Relaxed structures: SnHgSeTe

A uniaxial stress strained SnHgSeTe along [010]. Positive strain is tensile. Indices refer to the conventional cell of the ordered crystal (Pmm2). The atoms and the rest of the lattice relaxed, so that the only stress is the imposed one.

SnHgSeTe (Pmm2), relaxed in PBEsol (GPAW):
{"group": "Pmm2", "cell": {"a": 4.362, "b": 5.74, "c": 4.362}, "sites": [["Hg", "1a", 0, 0, 0.9126], ["Se", "1c", 0.5, 0, 0.5239], ["Sn", "1d", 0.5, 0.5, 0.5601], ["Te", "1b", 0, 0.5, 0.0873]]}

SnHgSeTe (Pmm2), relaxed in PBE+D3(BJ) (VASP):
{"group": "Pmm2", "cell": {"a": 4.385, "b": 5.78, "c": 4.362}, "sites": [["Hg", "1b", 0, 0.5, 0.9164], ["Se", "1d", 0.5, 0.5, 0.5174], ["Sn", "1c", 0.5, 0, 0.5628], ["Te", "1a", 0, 0, 0.0874]]}

SnHgSeTe (Pmm2), relaxed in rSCAN (VASP):
{"group": "Pmm2", "cell": {"a": 4.431, "b": 5.766, "c": 4.574}, "sites": [["Hg", "1a", 0, 0, 0.8952], ["Se", "1c", 0.5, 0, 0.5451], ["Sn", "1d", 0.5, 0.5, 0.5433], ["Te", "1b", 0, 0.5, 0.1004]]}

SnHgSeTe (Pmm2), relaxed in PBE+SOC (SIESTA):
{"group": "Pmm2", "cell": {"a": 4.475, "b": 5.862, "c": 4.555}, "sites": [["Hg", "1a", 0, 0, 0.8956], ["Se", "1c", 0.5, 0, 0.5408], ["Sn", "1d", 0.5, 0.5, 0.5537], ["Te", "1b", 0, 0.5, 0.0939]]}

SnHgSeTe (Pmm2), +1.5% uniaxial strain along [010], relaxed in r2SCAN (VASP):
{"group": "Pmm2", "cell": {"a": 4.427, "b": 5.856, "c": 4.514}, "sites": [["Hg", "1a", 0, 0, 0.8984], ["Se", "1c", 0.5, 0, 0.5446], ["Sn", "1d", 0.5, 0.5, 0.5458], ["Te", "1b", 0, 0.5, 0.0952]]}

SnHgSeTe (Pmm2), +1.5% uniaxial strain along [010], relaxed in PBEsol (GPAW):
{"group": "Pmm2", "cell": {"a": 4.332, "b": 5.825, "c": 4.335}, "sites": [["Hg", "1a", 0, 0, 0.9267], ["Se", "1c", 0.5, 0, 0.5249], ["Sn", "1d", 0.5, 0.5, 0.5548], ["Te", "1b", 0, 0.5, 0.0776]]}

SnHgSeTe (Pmm2), +1.5% uniaxial strain along [010], relaxed in PBE+D3(BJ) (VASP):
{"group": "Pmm2", "cell": {"a": 4.353, "b": 5.866, "c": 4.346}, "sites": [["Hg", "1b", 0, 0.5, 0.9312], ["Se", "1d", 0.5, 0.5, 0.5199], ["Sn", "1c", 0.5, 0, 0.5559], ["Te", "1a", 0, 0, 0.077]]}

SnHgSeTe (Pmm2), +1.5% uniaxial strain along [010], relaxed in rSCAN (VASP):
{"group": "Pmm2", "cell": {"a": 4.427, "b": 5.852, "c": 4.527}, "sites": [["Hg", "1a", 0, 0, 0.8977], ["Se", "1c", 0.5, 0, 0.5453], ["Sn", "1d", 0.5, 0.5, 0.5449], ["Te", "1b", 0, 0.5, 0.0961]]}

SnHgSeTe (Pmm2), +1.5% uniaxial strain along [010], relaxed in PBE+SOC (SIESTA):
{"group": "Pmm2", "cell": {"a": 4.468, "b": 5.951, "c": 4.52}, "sites": [["Hg", "1a", 0, 0, 0.9009], ["Se", "1c", 0.5, 0, 0.5431], ["Sn", "1d", 0.5, 0.5, 0.5525], ["Te", "1b", 0, 0.5, 0.0875]]}

SnHgSeTe (Pmm2), +3% uniaxial strain along [010], relaxed in r2SCAN (VASP) (doubtful):
{"group": "Pmm2", "cell": {"a": 4.419, "b": 5.943, "c": 4.48}, "sites": [["Hg", "1a", 0, 0, 0.9014], ["Se", "1c", 0.5, 0, 0.5454], ["Sn", "1d", 0.5, 0.5, 0.5462], ["Te", "1b", 0, 0.5, 0.091]]}

SnHgSeTe (Pmm2), +3% uniaxial strain along [010], relaxed in PBEsol (GPAW):
{"group": "Pmm2", "cell": {"a": 4.309, "b": 5.911, "c": 4.312}, "sites": [["Hg", "1a", 0, 0, 0.9397], ["Se", "1c", 0.5, 0, 0.526], ["Sn", "1d", 0.5, 0.5, 0.5499], ["Te", "1b", 0, 0.5, 0.0683]]}

SnHgSeTe (Pmm2), +3% uniaxial strain along [010], relaxed in PBE+D3(BJ) (VASP):
{"group": "Pmm2", "cell": {"a": 4.331, "b": 5.953, "c": 4.327}, "sites": [["Hg", "1b", 0, 0.5, 0.9446], ["Se", "1d", 0.5, 0.5, 0.5219], ["Sn", "1c", 0.5, 0, 0.5501], ["Te", "1a", 0, 0, 0.0674]]}

SnHgSeTe (Pmm2), +3% uniaxial strain along [010], relaxed in rSCAN (VASP):
{"group": "Pmm2", "cell": {"a": 4.419, "b": 5.939, "c": 4.491}, "sites": [["Hg", "1a", 0, 0, 0.9009], ["Se", "1c", 0.5, 0, 0.546], ["Sn", "1d", 0.5, 0.5, 0.5454], ["Te", "1b", 0, 0.5, 0.0917]]}

SnHgSeTe (Pmm2), +3% uniaxial strain along [010], relaxed in PBE+SOC (SIESTA):
{"group": "Pmm2", "cell": {"a": 4.464, "b": 6.039, "c": 4.489}, "sites": [["Hg", "1a", 0, 0, 0.9035], ["Se", "1c", 0.5, 0, 0.5442], ["Sn", "1d", 0.5, 0.5, 0.5526], ["Te", "1b", 0, 0.5, 0.0837]]}

SnHgSeTe (Pmm2), +4.5% uniaxial strain along [010], relaxed in r2SCAN (VASP) (doubtful):
{"group": "Pmm2", "cell": {"a": 4.41, "b": 6.029, "c": 4.435}, "sites": [["Hg", "1a", 0, 0, 0.9054], ["Se", "1c", 0.5, 0, 0.5447], ["Sn", "1d", 0.5, 0.5, 0.5479], ["Te", "1b", 0, 0.5, 0.0861]]}

SnHgSeTe (Pmm2), +4.5% uniaxial strain along [010], relaxed in PBEsol (GPAW):
{"group": "Pmm2", "cell": {"a": 4.288, "b": 5.997, "c": 4.288}, "sites": [["Hg", "1b", 0, 0.5, 0.9544], ["Se", "1d", 0.5, 0.5, 0.5265], ["Sn", "1c", 0.5, 0, 0.5447], ["Te", "1a", 0, 0, 0.0584]]}

SnHgSeTe (Pmm2), +4.5% uniaxial strain along [010], relaxed in PBE+D3(BJ) (VASP):
{"group": "Pmm2", "cell": {"a": 4.31, "b": 6.04, "c": 4.305}, "sites": [["Hg", "1b", 0, 0.5, 0.9603], ["Se", "1d", 0.5, 0.5, 0.5231], ["Sn", "1c", 0.5, 0, 0.5439], ["Te", "1a", 0, 0, 0.0567]]}

SnHgSeTe (Pmm2), +4.5% uniaxial strain along [010], relaxed in rSCAN (VASP):
{"group": "Pmm2", "cell": {"a": 4.408, "b": 6.025, "c": 4.448}, "sites": [["Hg", "1a", 0, 0, 0.9058], ["Se", "1c", 0.5, 0, 0.5452], ["Sn", "1d", 0.5, 0.5, 0.5465], ["Te", "1b", 0, 0.5, 0.0865]]}

SnHgSeTe (Pmm2), +4.5% uniaxial strain along [010], relaxed in PBE+SOC (SIESTA):
{"group": "Pmm2", "cell": {"a": 4.453, "b": 6.127, "c": 4.453}, "sites": [["Hg", "1b", 0, 0.5, 0.9091], ["Se", "1d", 0.5, 0.5, 0.5447], ["Sn", "1c", 0.5, 0, 0.5525], ["Te", "1a", 0, 0, 0.0778]]}

SnHgSeTe (Pmm2), +4.5% uniaxial strain along [010], other dimensions held, relaxed in r2SCAN (VASP) (doubtful):
{"group": "Pmm2", "cell": {"a": 4.431, "b": 6.029, "c": 4.561}, "sites": [["Hg", "1a", 0, 0, 0.89], ["Se", "1c", 0.5, 0, 0.5551], ["Sn", "1d", 0.5, 0.5, 0.5423], ["Te", "1b", 0, 0.5, 0.0966]]}

SnHgSeTe (Pmm2), +4.5% uniaxial strain along [010], other dimensions held, relaxed in PBEsol (GPAW):
{"group": "Pmm2", "cell": {"a": 4.361, "b": 5.997, "c": 4.362}, "sites": [["Hg", "1a", 0, 0, 0.9243], ["Se", "1c", 0.5, 0, 0.5363], ["Sn", "1d", 0.5, 0.5, 0.5497], ["Te", "1b", 0, 0.5, 0.0737]]}

SnHgSeTe (Pmm2), +4.5% uniaxial strain along [010], other dimensions held, relaxed in PBE+D3(BJ) (VASP):
{"group": "Pmm2", "cell": {"a": 4.386, "b": 6.04, "c": 4.362}, "sites": [["Hg", "1b", 0, 0.5, 0.9306], ["Se", "1d", 0.5, 0.5, 0.5303], ["Sn", "1c", 0.5, 0, 0.5504], ["Te", "1a", 0, 0, 0.0726]]}

SnHgSeTe (Pmm2), +4.5% uniaxial strain along [010], other dimensions held, relaxed in rSCAN (VASP):
{"group": "Pmm2", "cell": {"a": 4.431, "b": 6.025, "c": 4.575}, "sites": [["Hg", "1a", 0, 0, 0.8897], ["Se", "1c", 0.5, 0, 0.5558], ["Sn", "1d", 0.5, 0.5, 0.5413], ["Te", "1b", 0, 0.5, 0.0972]]}

SnHgSeTe (Pmm2), +4.5% uniaxial strain along [010], other dimensions held, relaxed in PBE+SOC (SIESTA):
{"group": "Pmm2", "cell": {"a": 4.475, "b": 6.127, "c": 4.553}, "sites": [["Hg", "1a", 0, 0, 0.8981], ["Se", "1c", 0.5, 0, 0.5547], ["Sn", "1d", 0.5, 0.5, 0.5467], ["Te", "1b", 0, 0.5, 0.0845]]}
